Relaxed structures: SbSI

In SbSI, one I atom in 12 was replaced by Se, Br or Te. All runs used one cell of 36 atoms, in which the atoms and the lattice relaxed.

SbSI (C2/m), relaxed in r2SCAN+rVV10:
{"group": "C2/m", "cell": {"a": 12.646, "b": 4.074, "c": 8.887, "beta": 127.09}, "sites": [["I", "4i", 0.0789, 0.5, 0.8525], ["S", "4i", 0.1774, 0, 0.5757], ["Sb", "4i", 0.1487, 0, 0.2747]]}

Se substituting for I in SbSI (C2/m), 1 in 12, relaxed in r2SCAN+D3(BJ):
36
Lattice="-7.143 -6.0514 -0.0438 -7.143 6.0514 -0.0438 -1.6604 0 -12.6397" pbc="T T T"
Sb -13.928 0 -12.429
S -12.741 -1.95 -11.273
S -5.611 0 -11.338
S -12.741 1.95 -11.273
I -9.635 -4.028 -10.782
I -9.635 4.028 -10.782
I -9.474 0 -10.739
I -7.148 -2.023 -8.279
I -14.34 0 -8.31
I -7.148 2.023 -8.279
S -11.183 -2.022 -7.755
S -11.183 2.022 -7.755
S -4.016 0 -7.724
Sb -9.944 -4.03 -6.493
Sb -9.939 0 -6.49
Sb -9.944 4.03 -6.493
Sb -5.989 -4.026 -6.189
Sb -5.995 0 -6.237
Sb -5.989 4.026 -6.189
S -11.897 0 -4.98
S -4.758 -2.012 -4.936
S -4.758 2.012 -4.936
I -8.748 -1.986 -4.432
I -1.621 0 -4.381
I -8.748 1.986 -4.432
I -6.403 -3.971 -2.007
I -6.403 3.971 -2.007
Se -6.16 0 -1.8
S -10.415 0 -1.455
S -3.176 -2.049 -1.445
S -3.176 2.049 -1.445
Sb -9.182 -1.987 -0.164
Sb -1.971 0 -0.184
Sb -9.182 1.987 -0.164
Sb -5.269 -1.845 -0.119
Sb -5.269 1.845 -0.119

Se substituting for I in SbSI (C2/m), 1 in 12, relaxed in rVV10:
36
Lattice="-7.2672 -6.1408 -0.0735 -7.2672 6.1408 -0.0735 -1.7426 0 -12.5018" pbc="T T T"
Sb -14.224 0 -12.292
S -5.767 0 -11.175
S -12.993 -1.987 -11.143
S -12.993 1.987 -11.143
I -9.824 -4.094 -10.67
I -9.824 4.094 -10.67
I -9.665 0 -10.63
I -14.654 0 -8.295
I -7.327 -2.059 -8.233
I -7.327 2.059 -8.233
S -11.425 -2.051 -7.77
S -11.425 2.051 -7.77
S -4.128 0 -7.716
Sb -10.145 -4.089 -6.515
Sb -10.139 0 -6.521
Sb -10.145 4.089 -6.515
Sb -6.107 -4.085 -6.078
Sb -6.12 0 -6.147
Sb -6.107 4.085 -6.078
S -12.093 0 -4.913
S -4.84 -2.04 -4.84
S -4.84 2.04 -4.84
I -8.873 -2.008 -4.396
I -8.873 2.008 -4.396
I -1.638 0 -4.325
I -6.541 -4.061 -2.037
I -6.541 4.061 -2.037
Se -6.312 0 -1.822
S -3.262 -2.071 -1.505
S -10.618 0 -1.535
S -3.262 2.071 -1.505
Sb -9.351 -2.019 -0.253
Sb -9.351 2.019 -0.253
Sb -2.028 0 -0.231
Sb -5.369 -1.886 -0.095
Sb -5.369 1.886 -0.095

Se substituting for I in SbSI (C2/m), 1 in 12, relaxed in r2SCAN+rVV10:
36
Lattice="-7.1296 -6.0503 -0.0517 -7.1296 6.0503 -0.0517 -1.6714 0 -12.6144" pbc="T T T"
Sb -13.925 0 -12.411
S -12.732 -1.953 -11.259
S -5.609 0 -11.313
S -12.732 1.953 -11.259
I -9.625 -4.026 -10.77
I -9.625 4.026 -10.77
I -9.474 0 -10.719
I -7.145 -2.023 -8.272
I -14.322 0 -8.312
I -7.145 2.023 -8.272
S -11.171 -2.022 -7.757
S -11.171 2.022 -7.757
S -4.016 0 -7.719
Sb -9.927 -4.029 -6.499
Sb -9.922 0 -6.497
Sb -9.927 4.029 -6.499
Sb -5.988 -4.025 -6.173
Sb -5.994 0 -6.224
Sb -5.988 4.025 -6.173
S -11.877 0 -4.977
S -4.752 -2.011 -4.925
S -4.752 2.011 -4.925
I -8.733 -1.985 -4.43
I -1.619 0 -4.371
I -8.733 1.985 -4.43
I -6.395 -3.972 -2.011
I -6.395 3.972 -2.011
Se -6.154 0 -1.801
S -3.174 -2.05 -1.452
S -10.402 0 -1.47
S -3.174 2.05 -1.452
Sb -9.163 -1.985 -0.182
Sb -1.962 0 -0.197
Sb -9.163 1.985 -0.182
Sb -5.262 -1.846 -0.113
Sb -5.262 1.846 -0.113

Br substituting for I in SbSI (C2/m), 1 in 12, relaxed in r2SCAN+D3(BJ):
36
Lattice="-7.1588 -6.0954 -0.015 -7.1588 6.0954 -0.015 -1.6175 0 -12.5128" pbc="T T T"
Sb -6.804 -2.008 -12.409
Sb -13.962 0 -12.425
Sb -6.804 2.008 -12.409
S -12.731 -2.045 -11.181
S -12.731 2.045 -11.181
S -5.548 0 -11.145
I -9.582 -4.053 -10.635
I -9.609 0 -10.64
I -9.582 4.053 -10.635
I -7.161 -2.028 -8.183
I -14.319 0 -8.197
I -7.161 2.028 -8.183
S -11.183 -2.039 -7.648
S -4.017 0 -7.636
S -11.183 2.039 -7.648
Sb -9.953 -4.065 -6.393
Sb -9.946 0 -6.393
Sb -9.953 4.065 -6.393
Sb -5.979 -4.062 -6.124
Sb -5.98 0 -6.128
Sb -5.979 4.062 -6.124
S -4.749 -2.029 -4.867
S -11.907 0 -4.89
S -4.749 2.029 -4.867
I -8.751 -2.011 -4.34
I -1.605 0 -4.331
I -8.751 2.011 -4.34
I -6.363 -4.044 -1.947
I -6.363 4.044 -1.947
Br -6.253 0 -1.761
S -3.234 -2.017 -1.41
S -10.397 0 -1.426
S -3.234 2.017 -1.41
Sb -9.16 -2.039 -0.179
Sb -1.993 0 -0.165
Sb -9.16 2.039 -0.179

Br substituting for I in SbSI (C2/m), 1 in 12, relaxed in rVV10:
36
Lattice="-7.2876 -6.1766 -0.0495 -7.2876 6.1766 -0.0495 -1.7071 0 -12.3825" pbc="T T T"
Sb -6.984 -2.035 -12.256
Sb -14.266 0 -12.29
Sb -6.984 2.035 -12.256
S -12.995 -2.074 -11.06
S -12.995 2.074 -11.06
S -5.689 0 -10.993
I -9.802 0 -10.554
I -9.779 -4.109 -10.546
I -9.779 4.109 -10.546
I -14.646 0 -8.193
I -7.357 -2.055 -8.143
I -7.357 2.055 -8.143
S -11.438 -2.066 -7.677
S -11.438 2.066 -7.677
S -4.142 0 -7.628
Sb -10.168 -4.119 -6.425
Sb -10.162 0 -6.429
Sb -10.168 4.119 -6.425
Sb -6.108 -4.115 -6.029
Sb -6.111 0 -6.03
Sb -6.108 4.115 -6.029
S -4.839 -2.056 -4.776
S -12.123 0 -4.836
S -4.839 2.056 -4.776
I -8.888 -2.032 -4.315
I -1.621 0 -4.275
I -8.888 2.032 -4.315
I -6.519 -4.1 -1.972
I -6.519 4.1 -1.972
Br -6.418 0 -1.793
S -3.318 -2.046 -1.471
S -10.612 0 -1.517
S -3.318 2.046 -1.471
Sb -9.333 -2.065 -0.281
Sb -9.333 2.065 -0.281
Sb -2.037 0 -0.226

Br substituting for I in SbSI (C2/m), 1 in 12, relaxed in r2SCAN+rVV10:
36
Lattice="-7.1411 -6.0936 -0.0244 -7.1411 6.0936 -0.0244 -1.63 0 -12.4985" pbc="T T T"
Sb -6.81 -2.008 -12.393
Sb -13.95 0 -12.418
Sb -6.81 2.008 -12.393
S -12.715 -2.045 -11.178
S -12.715 2.045 -11.178
S -5.551 0 -11.133
I -9.572 -4.053 -10.633
I -9.6 0 -10.637
I -9.572 4.053 -10.633
I -7.154 -2.028 -8.182
I -14.295 0 -8.205
I -7.154 2.028 -8.182
S -11.164 -2.038 -7.658
S -11.164 2.038 -7.658
S -4.015 0 -7.636
Sb -9.93 -4.064 -6.407
Sb -9.924 0 -6.407
Sb -9.93 4.064 -6.407
Sb -5.975 -4.06 -6.114
Sb -5.976 0 -6.12
Sb -5.975 4.06 -6.114
S -4.741 -2.028 -4.862
S -11.881 0 -4.894
S -4.741 2.028 -4.862
I -8.73 -2.011 -4.344
I -1.603 0 -4.327
I -8.73 2.011 -4.344
I -6.353 -4.044 -1.954
I -6.353 4.044 -1.954
Br -6.248 0 -1.767
S -3.231 -2.017 -1.418
S -10.375 0 -1.443
S -3.231 2.017 -1.418
Sb -9.134 -2.038 -0.2
Sb -1.985 0 -0.177
Sb -9.134 2.038 -0.2

Te substituting for I in SbSI (C2/m), 1 in 12, spin-polarized, relaxed in r2SCAN+D3(BJ):
36
Lattice="-7.1876 -6.1162 -0.0334 -7.1876 6.1162 -0.0334 -1.6547 0 -12.514" pbc="T T T"
Sb -6.921 -1.961 -12.468
Sb -6.921 1.961 -12.468
Sb -14.001 0 -12.342
S -12.766 -1.961 -11.152
S -5.639 0 -11.157
S -12.766 1.961 -11.152
I -9.693 -4.069 -10.652
I -9.496 0 -10.703
I -9.693 4.069 -10.652
I -7.184 -2.049 -8.193
I -14.405 0 -8.214
I -7.184 2.049 -8.193
S -11.246 -2.036 -7.673
S -4.042 0 -7.657
S -11.246 2.036 -7.673
Sb -10.016 -4.08 -6.423
Sb -10.011 0 -6.426
Sb -10.016 4.08 -6.423
Sb -6.027 0 -6.187
Sb -6.009 -4.082 -6.124
Sb -6.009 4.082 -6.124
S -4.79 -2.035 -4.891
S -11.963 0 -4.913
S -4.79 2.035 -4.891
I -8.812 -2.025 -4.374
I -8.812 2.025 -4.374
I -1.65 0 -4.344
I -6.399 -4.055 -1.943
Te -6.153 0 -1.946
I -6.399 4.055 -1.943
S -10.472 0 -1.453
S -3.252 -2.044 -1.403
S -3.252 2.044 -1.403
Sb -9.251 -2.034 -0.202
Sb -9.251 2.034 -0.202
Sb -2.004 0 -0.118

Te substituting for I in SbSI (C2/m), 1 in 12, spin-polarized, relaxed in rVV10:
36
Lattice="-7.2875 -6.1755 -0.0714 -7.2875 6.1755 -0.0714 -1.7442 0 -12.4535" pbc="T T T"
Sb -7.095 -1.97 -12.424
Sb -7.095 1.97 -12.424
Sb -14.25 0 -12.262
S -12.981 -1.978 -11.096
S -5.775 0 -11.094
S -12.981 1.978 -11.096
I -9.856 -4.111 -10.629
I -9.684 0 -10.609
I -9.856 4.111 -10.629
I -14.688 0 -8.266
I -7.351 -2.077 -8.205
I -7.351 2.077 -8.205
S -11.455 -2.057 -7.745
S -4.145 0 -7.692
S -11.455 2.057 -7.745
Sb -10.181 -4.116 -6.492
Sb -10.179 0 -6.514
Sb -10.181 4.116 -6.492
Sb -6.121 -4.117 -6.063
Sb -6.14 0 -6.134
Sb -6.121 4.117 -6.063
S -12.126 0 -4.899
S -4.864 -2.052 -4.834
S -4.864 2.052 -4.834
I -8.913 -2.038 -4.382
I -8.913 2.038 -4.382
I -1.655 0 -4.312
I -6.534 -4.101 -1.991
Te -6.38 0 -1.956
I -6.534 4.101 -1.991
S -3.304 -2.078 -1.474
S -10.643 0 -1.541
S -3.304 2.078 -1.474
Sb -9.366 -2.032 -0.292
Sb -9.366 2.032 -0.292
Sb -2.039 0 -0.202

Te substituting for I in SbSI (C2/m), 1 in 12, spin-polarized, relaxed in r2SCAN+rVV10:
36
Lattice="-7.174 -6.1153 -0.041 -7.174 6.1153 -0.041 -1.665 0 -12.4907" pbc="T T T"
Sb -6.924 -1.961 -12.441
Sb -6.924 1.961 -12.441
Sb -13.994 0 -12.324
S -12.753 -1.962 -11.137
S -5.638 0 -11.135
S -12.753 1.962 -11.137
I -9.492 0 -10.683
I -9.681 -4.068 -10.638
I -9.681 4.068 -10.638
I -7.182 -2.049 -8.187
I -14.39 0 -8.215
I -7.182 2.049 -8.187
S -11.235 -2.035 -7.676
S -4.044 0 -7.654
S -11.235 2.035 -7.676
Sb -9.999 -4.079 -6.432
Sb -9.995 0 -6.434
Sb -9.999 4.079 -6.432
Sb -6.027 0 -6.173
Sb -6.009 -4.081 -6.109
Sb -6.009 4.081 -6.109
S -4.785 -2.035 -4.881
S -11.943 0 -4.91
S -4.785 2.035 -4.881
I -8.797 -2.025 -4.374
I -8.797 2.025 -4.374
I -1.649 0 -4.336
I -6.39 -4.056 -1.948
Te -6.149 0 -1.947
I -6.39 4.056 -1.948
S -10.456 0 -1.466
S -3.247 -2.044 -1.409
S -3.247 2.044 -1.409
Sb -9.23 -2.032 -0.218
Sb -9.23 2.032 -0.218
Sb -1.994 0 -0.13
